Relaxed structures: CuHf2Bi3

One point defect at a time was put into CuHf2Bi3: Bi vacancy (5-fold site); Hf interstitial; Bi interstitial. The perfect cell has 24 atoms. Its lattice was held, and the atoms relaxed.

A neutral Bi vacancy (5-fold site) in CuHf2Bi3 (P-4m2), 24-atom cell, relaxed in r2SCAN:
23
Lattice="0 8.0493 0 -8.0493 0 0 4.0246 4.0246 8.718" pbc="T T T"
Bi -6.054 2.012 0.088
Bi -1.995 2.012 0.088
Hf 0 6.037 2.137
Hf -4.025 2.012 2.321
Hf 0 2.012 2.29
Hf -4.025 6.037 2.342
Bi -6.112 4.02 3.342
Bi -1.937 4.02 3.342
Bi -6.112 8.054 3.342
Bi -1.937 8.054 3.342
Bi -4.025 6.037 5.399
Bi -4.025 10.062 5.471
Bi 0 6.037 5.8
Hf -2.205 4.092 6.51
Hf 2.205 4.092 6.51
Hf -2.205 7.982 6.51
Hf 2.205 7.982 6.51
Cu 0 4.147 8.239
Cu 0 7.927 8.239
Cu -4.025 8.106 8.716
Bi -1.852 10.062 8.671
Bi 1.852 10.062 8.671
Cu -4.025 12.017 8.716

A neutral Bi vacancy (5-fold site) in CuHf2Bi3 (P-4m2), 24-atom cell, relaxed in PBEsol:
23
Lattice="0 7.9716 0 -7.9716 0 0 3.9858 3.9858 8.634" pbc="T T T"
Bi -6.004 1.993 0.064
Bi -1.968 1.993 0.064
Hf 0 5.979 2.138
Hf -3.986 1.993 2.267
Hf 0 1.993 2.265
Hf -3.986 5.979 2.305
Bi -6.039 3.979 3.305
Bi -1.933 3.979 3.305
Bi -6.039 7.978 3.305
Bi -1.933 7.978 3.305
Bi -3.986 5.979 5.362
Bi -3.986 9.965 5.406
Bi 0 5.979 5.657
Hf -2.139 4.033 6.433
Hf 2.139 4.033 6.433
Hf -2.139 7.925 6.433
Hf 2.139 7.925 6.433
Cu 0 4.085 8.265
Cu 0 7.873 8.265
Cu 3.986 8.021 8.633
Bi -1.857 9.965 8.596
Bi 1.857 9.965 8.596
Cu 3.986 11.908 8.633

A neutral Hf interstitial in CuHf2Bi3 (P-4m2), 24-atom cell, relaxed in r2SCAN:
25
Lattice="0 8.0493 0 -8.0493 0 0 4.0246 4.0246 8.718" pbc="T T T"
Bi -6.051 1.757 0.111
Bi -1.998 1.758 0.112
Bi -5.789 5.979 0.203
Bi -2.259 5.978 0.204
Cu 0 7.919 0.217
Hf 0.001 3.824 0.741
Hf -4.025 2 2.278
Hf 0 6.271 2.44
Hf 0 1.444 2.504
Hf -4.025 5.684 2.528
Bi -6.232 3.855 3.336
Bi -1.818 3.855 3.335
Bi -5.831 7.866 3.472
Bi -2.219 7.866 3.472
Bi -4.025 9.991 5.267
Bi -4.025 5.843 5.62
Bi 0 9.834 5.616
Bi 0 5.94 5.741
Hf -2.049 3.823 6.515
Hf 2.049 3.823 6.516
Hf -2.154 7.933 6.632
Hf 2.155 7.933 6.633
Cu -4.024 9.837 7.757
Cu 0 4.04 8.337
Cu -0.001 7.821 8.577

A neutral Hf interstitial in CuHf2Bi3 (P-4m2), 24-atom cell, relaxed in PBEsol:
25
Lattice="0 7.9716 0 -7.9716 0 0 3.9858 3.9858 8.634" pbc="T T T"
Bi -5.996 1.739 0.093
Bi -1.975 1.746 0.095
Bi -5.747 5.936 0.213
Bi -2.225 5.93 0.213
Cu -0.002 7.84 0.165
Hf 0.008 3.799 0.739
Hf -3.988 1.996 2.234
Hf -0.002 6.221 2.41
Hf -0.001 1.42 2.456
Hf -3.986 5.604 2.487
Bi -6.189 3.814 3.326
Bi -1.784 3.813 3.323
Bi -5.763 7.788 3.453
Bi -2.211 7.789 3.452
Bi -3.985 9.93 5.17
Bi -3.986 5.77 5.562
Bi 0 5.889 5.623
Bi 0.001 9.722 5.562
Hf -1.991 3.786 6.457
Hf 1.992 3.786 6.459
Hf -2.13 7.853 6.576
Hf 2.129 7.853 6.576
Cu -3.986 9.722 7.633
Cu 0.003 3.987 8.384
Cu -0.003 7.762 8.558

A neutral Bi interstitial in CuHf2Bi3 (P-4m2), 24-atom cell, relaxed in r2SCAN:
25
Lattice="0 8.0493 0 -8.0493 0 0 4.0246 4.0246 8.718" pbc="T T T"
Bi -1.914 1.948 0.072
Bi -5.673 2.047 0.135
Bi -7.789 4.285 0.103
Bi -5.673 6.522 0.135
Bi -1.914 6.622 0.072
Cu -7.801 0.26 0.297
Cu -3.814 8.31 0.908
Cu -2.265 4.285 1.133
Hf 0.179 2.234 2.357
Hf 0.179 6.336 2.357
Hf -3.837 2.437 2.48
Hf -3.837 6.133 2.48
Bi -5.933 4.285 3.387
Bi -5.867 8.31 3.433
Bi -1.849 8.31 3.402
Bi -1.665 4.285 3.607
Bi -3.873 6.349 5.556
Bi 0.171 6.317 5.587
Bi -3.873 10.27 5.556
Bi 0.171 10.302 5.587
Hf 2.248 4.285 6.4
Hf -1.932 4.285 6.545
Hf -1.837 8.31 6.528
Hf 2.128 8.31 6.656
Cu -0.142 8.31 8.58

A neutral Bi interstitial in CuHf2Bi3 (P-4m2), 24-atom cell, relaxed in PBEsol:
25
Lattice="0 7.9716 0 -7.9716 0 0 3.9858 3.9858 8.634" pbc="T T T"
Bi -1.922 1.93 0.06
Bi -5.615 2.034 0.138
Bi -7.709 4.244 0.086
Bi -5.615 6.453 0.138
Bi -1.922 6.557 0.06
Cu -7.739 0.258 0.198
Cu -3.79 8.229 0.918
Cu -2.178 4.244 1.159
Hf 0.162 2.205 2.317
Hf 0.162 6.282 2.317
Hf -3.802 2.432 2.46
Hf -3.802 6.055 2.46
Bi -5.902 4.244 3.355
Bi -5.812 8.229 3.408
Bi -1.844 8.229 3.378
Bi -1.649 4.244 3.615
Bi -3.83 6.298 5.503
Bi 0.174 6.256 5.512
Bi -3.83 10.161 5.503
Bi 0.174 10.203 5.512
Hf 2.242 4.244 6.341
Hf -1.92 4.244 6.5
Hf -1.799 8.229 6.481
Hf 2.097 8.229 6.597
Cu -0.104 8.229 8.533
